Relaxed structures: Sc5RhIn4

Films of Sc5RhIn4 were cut with (110) or (101) faces. Each has the bulk's composition, and bare surfaces. Indices refer to the conventional cell of the ordered crystal (P4/mmm). The in-plane lattice was held at the bulk's, and all atoms relaxed.

Sc5RhIn4 (P4/mmm), spin-polarized, relaxed in PBEsol:
{"group": "P4/mmm", "cell": {"a": 3.177, "c": 20.39}, "sites": [["In", "2h", 0.5, 0.5, 0.1048], ["In", "2h", 0.5, 0.5, 0.3139], ["Rh", "1d", 0.5, 0.5, 0.5], ["Sc", "1a", 0, 0, 0], ["Sc", "2g", 0, 0, 0.2098], ["Sc", "2g", 0, 0, 0.4219]]}

The (110) surface of Sc5RhIn4 (P4/mmm), 8.9 Å film, spin-polarized, relaxed in r2SCAN:
40
Lattice="20.7145 0 0 0 4.5261 0 0 0 19.6942" pbc="T T F"
In 6.518 0 6.395
In 14.196 0 6.395
Sc 4.344 2.263 6.426
Sc 8.789 2.263 6.368
Sc 11.926 2.263 6.368
Sc 16.371 2.263 6.426
In 2.185 0 6.469
In 18.53 0 6.469
Sc 0 2.263 6.462
Rh 10.357 0 6.694
In 2.191 2.263 8.644
In 6.533 2.263 8.591
In 14.181 2.263 8.591
In 18.523 2.263 8.644
Sc 4.405 0 8.742
Sc 8.751 0 8.702
Sc 11.964 0 8.702
Sc 16.309 0 8.742
Rh 10.357 2.263 8.705
Sc 0 0 8.757
Sc 0 2.263 10.937
In 2.191 0 11.05
Rh 10.357 0 10.989
In 18.523 0 11.05
Sc 4.405 2.263 10.952
Sc 8.751 2.263 10.992
Sc 11.964 2.263 10.992
Sc 16.309 2.263 10.952
In 6.533 0 11.103
In 14.181 0 11.103
Rh 10.357 2.263 13
Sc 0 0 13.232
In 2.185 2.263 13.225
In 18.53 2.263 13.225
Sc 4.344 0 13.268
Sc 8.789 0 13.326
Sc 11.926 0 13.326
Sc 16.371 0 13.268
In 6.518 2.263 13.299
In 14.196 2.263 13.299

The (110) surface of Sc5RhIn4 (P4/mmm), 8.9 Å film, spin-polarized, relaxed in PBEsol:
40
Lattice="20.3896 0 0 0 4.4932 0 0 0 19.6942" pbc="T T F"
In 6.407 0 6.426
In 13.983 0 6.426
Sc 8.645 2.247 6.391
Sc 11.745 2.247 6.391
In 2.146 0 6.505
In 18.244 0 6.505
Sc 0 2.247 6.494
Sc 4.271 2.247 6.464
Sc 16.118 2.247 6.464
Rh 10.195 0 6.708
In 6.43 2.247 8.623
In 13.959 2.247 8.623
Sc 4.337 0 8.748
Sc 8.602 0 8.713
Sc 11.787 0 8.713
Sc 16.052 0 8.748
In 2.156 2.247 8.68
Rh 10.195 2.247 8.703
In 18.234 2.247 8.68
Sc 0 0 8.756
Sc 0 2.247 10.938
Sc 4.337 2.247 10.946
Sc 16.052 2.247 10.946
In 2.156 0 11.015
Rh 10.195 0 10.991
In 18.234 0 11.015
Sc 8.602 2.247 10.981
Sc 11.787 2.247 10.981
In 6.43 0 11.071
In 13.959 0 11.071
Rh 10.195 2.247 12.987
Sc 0 0 13.2
Sc 4.271 0 13.23
Sc 16.118 0 13.23
In 2.146 2.247 13.189
In 18.244 2.247 13.189
Sc 8.645 0 13.303
Sc 11.745 0 13.303
In 6.407 2.247 13.269
In 13.983 2.247 13.269

The (101) surface of Sc5RhIn4 (P4/mmm), 12.5 Å film, spin-polarized, relaxed in r2SCAN:
40
Lattice="20.9603 0 0 0 3.2004 0 0 0 24.9847" pbc="T T F"
Sc 11.588 0 6.523
In 1.676 1.6 6.58
In 6.158 1.6 7.136
Sc 16.096 0 7.328
Sc 20.367 0 7.795
Rh 10.391 1.6 8.093
Sc 3.767 0 8.24
In 13.702 1.6 8.176
Sc 8.33 0 8.797
In 18.02 1.6 9.024
In 1.386 1.6 9.631
Sc 11.53 0 9.839
In 5.724 1.6 10.145
Sc 15.553 0 10.317
Sc 19.977 0 10.939
Rh 9.565 1.6 10.968
Sc 3.313 0 11.475
In 13.325 1.6 11.76
Sc 7.729 0 12.047
In 17.586 1.6 12.16
In 0.976 1.6 12.825
Sc 10.833 0 12.937
In 5.237 1.6 13.225
Sc 15.249 0 13.51
Sc 19.545 0 14.045
Rh 8.997 1.6 14.017
Sc 3.009 0 14.667
In 12.838 1.6 14.839
Sc 7.032 0 15.146
In 17.176 1.6 15.354
In 0.542 1.6 15.961
Sc 10.232 0 16.188
Sc 14.795 0 16.744
In 4.86 1.6 16.809
Rh 8.171 1.6 16.892
Sc 19.155 0 17.189
Sc 2.466 0 17.657
In 12.404 1.6 17.849
In 16.886 1.6 18.405
Sc 6.974 0 18.462

The (101) surface of Sc5RhIn4 (P4/mmm), 12.5 Å film, spin-polarized, relaxed in PBEsol:
40
Lattice="20.6356 0 0 0 3.1771 0 0 0 24.9847" pbc="T T F"
In 1.684 1.589 6.55
Sc 11.53 0 6.608
In 6.081 1.589 7.127
Sc 15.877 0 7.292
Sc 20.064 0 7.747
Rh 10.284 1.589 8.124
Sc 3.729 0 8.245
In 13.563 1.589 8.273
Sc 8.22 0 8.821
In 17.746 1.589 9.021
In 1.351 1.589 9.592
Sc 11.393 0 9.882
In 5.646 1.589 10.131
Sc 15.356 0 10.35
Sc 19.656 0 10.918
Rh 9.416 1.589 10.971
Sc 3.242 0 11.425
In 13.165 1.589 11.779
Sc 7.591 0 12.048
In 17.329 1.589 12.19
In 0.945 1.589 12.794
Sc 10.683 0 12.937
In 5.109 1.589 13.206
Sc 15.033 0 13.56
Rh 8.859 1.589 14.013
Sc 19.254 0 14.067
Sc 2.919 0 14.635
In 12.629 1.589 14.854
Sc 6.882 0 15.102
In 16.923 1.589 15.393
In 0.528 1.589 15.964
Sc 10.054 0 16.164
Sc 14.546 0 16.74
In 4.711 1.589 16.712
Rh 7.99 1.589 16.861
Sc 18.846 0 17.238
Sc 2.397 0 17.692
In 12.193 1.589 17.858
Sc 6.744 0 18.377
In 16.59 1.589 18.435
